Crystal record: MgSnZn4O6 (P3)

MgSnZn4O6 was built from MgCdZn4O6 (P3; itself made from ZnO by substitution) by replacing Cd by Sn.

Method
VASP relaxed the cell in PBEsol, with PBE PAW potentials (O, Mg, Zn, Sn_d), a 520 eV cutoff, Gaussian smearing of 0.1 eV. That geometry also served for the hybrid HSE06 (VASP). A copy was also relaxed with the machine-learned potential SevenNet-l3i5.

Computing times, on virtual CPUs of a shared Intel Xeon server
Method | k-points | One run
PBEsol (VASP) | 6×6×6 | 3.9 min on 1 CPU
r2SCAN (VASP) | 6×6×6 | 14 min on 2 CPUs
rMGGAC (VASP) | 6×6×6 | 30 min on 8 CPUs
HSE06 (VASP) | 6×6×6 | 31 min on 16 CPUs
DD-RSH-CAM (VASP) | 4×4×3 | 6.6 min on 16 CPUs
SevenNet-l3i5 | n/a | 1.3 s on 1 CPU
One run is the wall time to compute the 12-atom cell from scratch, at fixed geometry with those k-points, plus any analysis of its bands, orbitals and charges, which differs between methods. HSE06 (VASP) takes its exact exchange from every second k-point along each axis. One run of DD-RSH-CAM (VASP) leaves out the run for its permittivity.

Structure
data_MgSnZn4O6
_symmetry_space_group_name_H-M 'P3'
_symmetry_Int_Tables_number 143
_cell_length_a 5.723
_cell_length_b 5.723
_cell_length_c 5.448
_cell_angle_alpha 90
_cell_angle_beta 90
_cell_angle_gamma 120
loop_
_atom_site_label
_atom_site_fract_x
_atom_site_fract_y
_atom_site_fract_z
O1 0.2905 0.3321 0.8593
O2 0 0 0.3635
O3 0.3333 0.6667 0.3643
O4 0.6667 0.3333 0.5489
Mg1 0 0 0.9999
Zn1 0.3198 0.3332 0.4925
Zn2 0.3333 0.6667 0.999
Sn1 0.6667 0.3333 0.9508

Mg has 4 O at 1.95 to 1.98 Å; Zn has 4 O at 1.96 to 2.01 Å; Sn has 4 O at 2.19 to 2.21 Å.

Stability
At 0 K, SevenNet-l3i5 finds no imaginary vibration at the zone centre.

Properties
Property | Method and value
Band gap (eV) | PBEsol gives 1.64, HSE06 gives 2.71
Formation energy (eV/atom) | PBEsol gives −1.613
Volume per atom (Å³) | PBEsol gives 12.88, SevenNet-l3i5 gives 13.50
Bulk modulus (GPa) | SevenNet-l3i5 gives 96
Harmonic-mean electron mass (m_e) | PBEsol gives 0.426

In PBEsol the gap is indirect; the valence edge is mainly O p and Sn s; the conduction edge is mainly O p, Zn s and O s.